Relaxed structures: Cd2VAsO7

One point defect at a time was put into Cd2VAsO7: O vacancy (site 3 of 5); H interstitial. The perfect cell has 33 atoms. Its lattice was held, and the atoms relaxed.

Cd2VAsO7 (Cm), relaxed in LDA (VASP):
{"group": "Cm", "cell": {"a": 6.849, "b": 8.948, "c": 4.937, "beta": 102.0}, "sites": [["As", "2a", 0.2679, 0.5, 0.0907], ["Cd", "4b", 0.0056, 0.3044, 0.5002], ["O", "2a", 0.0906, 0.5, 0.7947], ["O", "2a", 0.3898, 0, 0.2225], ["O", "2a", 0.4904, 0.5, 0.9797], ["O", "4b", 0.2438, 0.1581, 0.7227], ["O", "4b", 0.265, 0.3421, 0.2791], ["V", "2a", 0.2326, 0, 0.9084]]}

A neutral O vacancy (site 3 of 5) in Cd2VAsO7 (Cm), 33-atom cell, relaxed in LDA (VASP):
32
Lattice="-5.7387 0 -4.9278 -4.5334 -4.474 4.7519 -4.5334 4.474 4.7519" pbc="T T T"
O -4.989 -1.42 -1.387
O -4.989 1.42 -1.387
O -9.084 0 -1.192
As -5.179 0 -0.489
O -6.689 0 0.305
V -1.82 0 0.32
V -8.482 0 0.407
O -11.031 0 0.769
O -4.027 0 0.789
O -1.924 -1.415 1.222
O -1.924 1.415 1.222
O -8.77 -1.417 1.288
O -8.77 1.417 1.288
Cd -10.856 -1.73 2.228
Cd -10.856 1.73 2.228
Cd -4.005 -1.722 2.346
Cd -4.005 1.722 2.346
Cd -7.423 -2.904 2.425
Cd -7.423 2.904 2.425
O -12.896 -1.404 3.194
O -12.896 1.404 3.194
O -5.996 -1.409 3.348
O -5.996 1.409 3.348
O -10.416 0 3.646
As -13.273 0 4.076
As -6.212 0 4.265
O -7.846 0 4.811
V -9.583 0 5.113
O -12.686 0 5.655
O -9.966 -1.381 6.017
O -9.966 1.381 6.017
O -9.292 0 9.075

A neutral H interstitial in Cd2VAsO7 (Cm), 33-atom cell, spin-polarized, relaxed in LDA (VASP):
34
Lattice="-5.7387 0 -4.9278 -4.5334 -4.474 4.7519 -4.5334 4.474 4.7519" pbc="T T T"
O -4.912 1.271 -1.583
O -5.034 -1.527 -1.184
O -9.167 -0.022 -1.248
O -2.292 -0.042 -1.163
As -5.188 0.032 -0.475
O -6.79 0.186 0.114
O -10.121 4.406 0.082
H -5.254 -2.337 0.191
V -8.556 0.044 0.325
V -1.638 -0.041 0.411
O -11.077 -0.057 0.754
O -4.204 0.018 0.898
O -5.391 -2.872 1.059
O -8.756 -1.401 1.185
O -8.889 1.478 1.201
O -1.98 -1.438 1.309
O -1.953 1.37 1.278
O -5.426 2.887 1.269
Cd -10.842 -1.803 2.152
Cd -10.894 1.693 2.186
Cd -7.403 -2.75 2.264
Cd -4.002 -1.76 2.402
Cd -4.029 1.703 2.399
Cd -7.466 2.653 2.367
O -12.86 -1.472 3.258
O -12.877 1.364 3.286
O -6.055 -1.471 3.416
O -6.089 1.321 3.415
O -10.316 -0.094 3.463
As -13.063 -0.069 4.175
As -6.394 -0.073 4.338
O -7.979 -0.001 4.954
V -9.846 -0.168 5.087
O -12.018 -0.074 5.544
